Relaxed structures: Cs2AgGaCl6

In Cs2AgGaCl6, every Ga atom was replaced by Sc, Fe, In or Tl. Each began in the structure of Cs2AgGaCl6, and the atoms and the lattice relaxed within its symmetry.

Cs2AgInCl6 (P4/mmm), unstable to distortion according to a learned potential, relaxed in PBEsol (VASP):
{"group": "P4/mmm", "cell": {"a": 5.183, "c": 10.61}, "sites": [["Ag", "1d", 0.5, 0.5, 0.5], ["Cl", "2e", 0, 0.5, 0.5], ["Cl", "2f", 0, 0.5, 0], ["Cl", "2h", 0.5, 0.5, 0.2321], ["Cs", "2g", 0, 0, 0.2774], ["In", "1c", 0.5, 0.5, 0]]}

Cs2AgInCl6 (P4/mmm), held on the lattice of Cs2AgGaCl6, relaxed in PBEsol (VASP):
{"group": "P4/mmm", "cell": {"a": 5.054, "c": 10.378}, "sites": [["Ag", "1d", 0.5, 0.5, 0.5], ["Cl", "2e", 0, 0.5, 0.5], ["Cl", "2f", 0, 0.5, 0], ["Cl", "2h", 0.5, 0.5, 0.2375], ["Cs", "2g", 0, 0, 0.273], ["In", "1c", 0.5, 0.5, 0]]}
